Relaxed structures: NbW3S7Te

One point defect at a time was put into NbW3S7Te: S vacancy (site 1 of 7); Nb interstitial. The perfect cell has 36 atoms. Its lattice was held, and the atoms relaxed.

A neutral S vacancy (site 1 of 7) in NbW3S7Te (P3m1), 36-atom cell, relaxed in r2SCAN+D3(BJ):
{"group": "P31m", "cell": {"a": 5.627, "c": 25.089}, "sites": [["Nb", "1a", 0, 0, 0.3788], ["Nb", "2b", "1/3", "2/3", 0.3789], ["S", "1a", 0, 0, 0.1966], ["S", "1a", 0, 0, 0.564], ["S", "2b", "1/3", "2/3", 0.1966], ["S", "2b", "1/3", "2/3", 0.562], ["S", "2b", "1/3", "2/3", 0.6842], ["S", "3c", 0, 0.333, 0.8055], ["S", "3c", 0, 0.3331, 0.4419], ["S", "3c", 0, 0.3334, 0.9278], ["S", "3c", 0, 0.3334, 0.316], ["Te", "1a", 0, 0, 0.0595], ["Te", "2b", "1/3", "2/3", 0.0595], ["W", "1a", 0, 0, 0.8667], ["W", "2b", "1/3", "2/3", 0.8666], ["W", "3c", 0, 0.3317, 0.6233], ["W", "3c", 0, 0.3333, 0.1369]]}

A neutral S vacancy (site 1 of 7) in NbW3S7Te (P3m1), 36-atom cell, relaxed in rVV10:
{"group": "P31m", "cell": {"a": 5.713, "c": 25.267}, "sites": [["Nb", "1a", 0, 0, 0.3793], ["Nb", "2b", "1/3", "2/3", 0.3795], ["S", "1a", 0, 0, 0.1971], ["S", "1a", 0, 0, 0.5636], ["S", "2b", "1/3", "2/3", 0.1971], ["S", "2b", "1/3", "2/3", 0.5617], ["S", "2b", "1/3", "2/3", 0.6849], ["S", "3c", 0, 0.333, 0.8044], ["S", "3c", 0, 0.333, 0.4428], ["S", "3c", 0, 0.3334, 0.9277], ["S", "3c", 0, 0.3335, 0.3162], ["Te", "1a", 0, 0, 0.0587], ["Te", "2b", "1/3", "2/3", 0.0587], ["W", "1a", 0, 0, 0.8661], ["W", "2b", "1/3", "2/3", 0.866], ["W", "3c", 0, 0.3318, 0.6236], ["W", "3c", 0, 0.3333, 0.1369]]}

A neutral Nb interstitial in NbW3S7Te (P3m1), 36-atom cell, relaxed in r2SCAN+D3(BJ):
{"group": "P31m", "cell": {"a": 5.627, "c": 25.089}, "sites": [["Nb", "1a", 0, 0, 0.3765], ["Nb", "1a", 0, 0, 0.9848], ["Nb", "2b", "1/3", "2/3", 0.3765], ["S", "1a", 0, 0, 0.5587], ["S", "1a", 0, 0, 0.6809], ["S", "2b", "1/3", "2/3", 0.5587], ["S", "2b", "1/3", "2/3", 0.681], ["S", "3c", 0, 0.3297, 0.8015], ["S", "3c", 0, 0.3333, 0.4395], ["S", "3c", 0, 0.3334, 0.3137], ["S", "3c", 0, 0.3402, 0.9248], ["S", "3c", 0, 0.6692, 0.2003], ["Te", "3c", 0, 0.6552, 0.0625], ["W", "1a", 0, 0, 0.1395], ["W", "1a", 0, 0, 0.8634], ["W", "2b", "1/3", "2/3", 0.1408], ["W", "2b", "1/3", "2/3", 0.8619], ["W", "3c", 0, 0.3333, 0.6199]]}

A neutral Nb interstitial in NbW3S7Te (P3m1), 36-atom cell, relaxed in rVV10:
{"group": "P31m", "cell": {"a": 5.713, "c": 25.267}, "sites": [["Nb", "1a", 0, 0, 0.377], ["Nb", "1a", 0, 0, 0.9836], ["Nb", "2b", "1/3", "2/3", 0.377], ["S", "1a", 0, 0, 0.558], ["S", "1a", 0, 0, 0.6811], ["S", "2b", "1/3", "2/3", 0.5581], ["S", "2b", "1/3", "2/3", 0.6812], ["S", "3c", 0, 0.3287, 0.7997], ["S", "3c", 0, 0.3333, 0.4403], ["S", "3c", 0, 0.3334, 0.3139], ["S", "3c", 0, 0.3426, 0.9244], ["S", "3c", 0, 0.6689, 0.2021], ["Te", "3c", 0, 0.6558, 0.0627], ["W", "1a", 0, 0, 0.141], ["W", "1a", 0, 0, 0.8623], ["W", "2b", "1/3", "2/3", 0.1421], ["W", "2b", "1/3", "2/3", 0.8602], ["W", "3c", 0, 0.3333, 0.6197]]}
